Relaxed structures: Au4In2Sb

One point defect at a time was put into Au4In2Sb: In-on-Au antisite (10-fold site); In interstitial. The perfect cell has 28 atoms. Its lattice was held, and the atoms relaxed.

Au4In2Sb (P21/m), relaxed in r2SCAN:
{"group": "P2_1/m", "cell": {"a": 6.506, "b": 5.599, "c": 8.695, "beta": 105.7}, "sites": [["Au", "2e", 0.0164, 0.75, 0.3564], ["Au", "2e", 0.2303, 0.25, 0.0585], ["Au", "4f", 0.3617, 0.0031, 0.8087], ["In", "2e", 0.0598, 0.25, 0.3247], ["In", "2e", 0.2129, 0.75, 0.0904], ["Sb", "2e", 0.4236, 0.75, 0.5462]]}

Au4In2Sb (P21/m), relaxed in PBEsol:
{"group": "P2_1/m", "cell": {"a": 6.559, "b": 5.595, "c": 8.416, "beta": 107.64}, "sites": [["Au", "2e", 0.0066, 0.75, 0.3497], ["Au", "2e", 0.2271, 0.25, 0.0592], ["Au", "4f", 0.3703, 0.0023, 0.8138], ["In", "2e", 0.0537, 0.25, 0.3262], ["In", "2e", 0.2138, 0.75, 0.092], ["Sb", "2e", 0.4213, 0.75, 0.542]]}

A neutral In-on-Au antisite (10-fold site) in Au4In2Sb (P21/m), 28-atom cell, relaxed in r2SCAN:
28
Lattice="-6.5059 5.5989 -0.0293 -6.5059 -5.5989 -0.0293 4.1158 0 8.389" pbc="T T T"
Au -5.055 -4.161 0.511
Au -5.191 1.383 0.536
In -5.283 4.219 0.702
In -5.452 -1.412 0.817
Au -2.811 -0.03 1.55
Au -2.779 2.786 1.546
Au -2.811 -2.788 1.61
Au -9.311 -0.041 1.592
In -6.944 1.355 2.715
In -0.376 1.372 2.731
Au -0.725 -1.423 2.908
Au -7.3 -1.445 3.023
Sb -3.849 1.314 3.748
Sb -3.87 -4.18 3.805
Sb -4.937 4.058 4.319
Sb -5.098 -1.43 4.632
Au -8.144 1.381 5.333
Au -1.638 1.379 5.372
In -2.055 -1.428 5.546
In -8.546 -1.408 5.635
Au -6.109 2.898 6.644
Au -6.16 -2.771 6.83
Au -6.079 0.109 6.75
In 0.484 0.08 6.831
In -3.582 1.439 7.601
In -3.394 -4.126 7.659
Au -3.787 -1.357 7.804
Au -3.74 4.225 7.875

A neutral In-on-Au antisite (10-fold site) in Au4In2Sb (P21/m), 28-atom cell, relaxed in PBEsol:
28
Lattice="-6.5584 5.5952 0.0418 -6.5584 -5.5952 0.0418 4.059 0 7.9947" pbc="T T T"
Au -5.13 -4.164 0.548
Au -5.25 1.382 0.556
In -5.35 4.216 0.731
In -5.468 -1.413 0.838
Au -2.885 -2.794 1.533
Au -2.904 -0.03 1.493
Au -2.871 2.779 1.507
Au -9.444 -0.039 1.61
In -0.452 1.363 2.641
In -7.058 1.351 2.679
Au -0.804 -1.425 2.759
Au -7.413 -1.45 2.932
Sb -3.949 -4.183 3.731
Sb -3.941 1.279 3.689
Sb -4.983 4.053 4.105
Sb -5.17 -1.445 4.464
Au -1.692 1.4 5.223
In -2.1 -1.423 5.334
Au -8.231 1.396 5.255
In -8.629 -1.385 5.492
Au -6.173 2.891 6.449
In 0.454 0.076 6.487
Au -6.231 -2.768 6.648
Au -6.161 0.095 6.568
In -3.702 1.451 7.318
In -3.544 -4.109 7.383
Au -3.878 -1.341 7.538
Au -3.849 4.236 7.583

A neutral In interstitial in Au4In2Sb (P21/m), 28-atom cell, relaxed in r2SCAN:
29
Lattice="-6.5059 5.5989 -0.0293 -6.5059 -5.5989 -0.0293 4.1158 0 8.389" pbc="T T T"
Au -5.228 -4.265 0.429
In -5.086 -1.4 0.382
Au -5.228 1.466 0.429
In -5.442 4.199 1.049
Au -9.376 0.013 1.356
Au -2.87 2.786 1.386
Au -2.89 -2.815 1.6
Au -2.89 0.016 1.6
Au -6.851 -1.4 2.401
In -6.927 1.415 2.675
In -0.421 1.384 2.705
Au -0.947 -1.4 3.032
Sb -3.911 -4.117 3.767
In -9.155 -1.4 3.756
Sb -3.911 1.318 3.767
Sb -5.071 -1.4 4.445
Sb -5.376 4.199 4.66
Au -8.164 1.357 5.314
Au -1.658 1.443 5.343
In -2.142 -1.4 5.589
In -1.778 4.199 6.385
Au -5.933 -2.81 6.72
Au -5.933 0.011 6.72
Au 0.39 0.088 6.803
Au -6.116 2.711 6.773
In -3.559 -4.218 7.54
In -3.559 1.419 7.54
Au -3.631 -1.4 7.891
Au -3.871 4.199 8.029

A neutral In interstitial in Au4In2Sb (P21/m), 28-atom cell, relaxed in PBEsol:
29
Lattice="-6.5584 5.5952 0.0418 -6.5584 -5.5952 0.0418 4.059 0 7.9947" pbc="T T T"
Au -5.265 -4.289 0.445
In -5.2 -1.399 0.379
Au -5.265 1.492 0.445
In -5.376 4.196 1.204
Au -2.878 2.766 1.327
Au -9.436 0.031 1.369
Au -3.043 -2.822 1.583
Au -3.043 0.024 1.583
Au -7.03 -1.399 2.3
In -7.066 1.412 2.632
In -0.507 1.386 2.59
Au -1.024 -1.399 2.83
Sb -4.047 -4.176 3.737
Sb -4.047 1.378 3.737
In -9.236 -1.399 3.766
Sb -5.119 -1.399 4.172
Sb -5.436 4.196 4.472
Au -8.259 1.34 5.226
Au -1.7 1.458 5.185
In -2.164 -1.399 5.317
In -1.81 4.196 6.296
Au -6.006 -2.82 6.412
Au -6.006 0.022 6.412
Au 0.376 0.074 6.548
Au -6.182 2.724 6.59
In -3.675 -4.234 7.266
In -3.675 1.437 7.266
Au -3.777 -1.399 7.502
Au -3.963 4.196 7.853
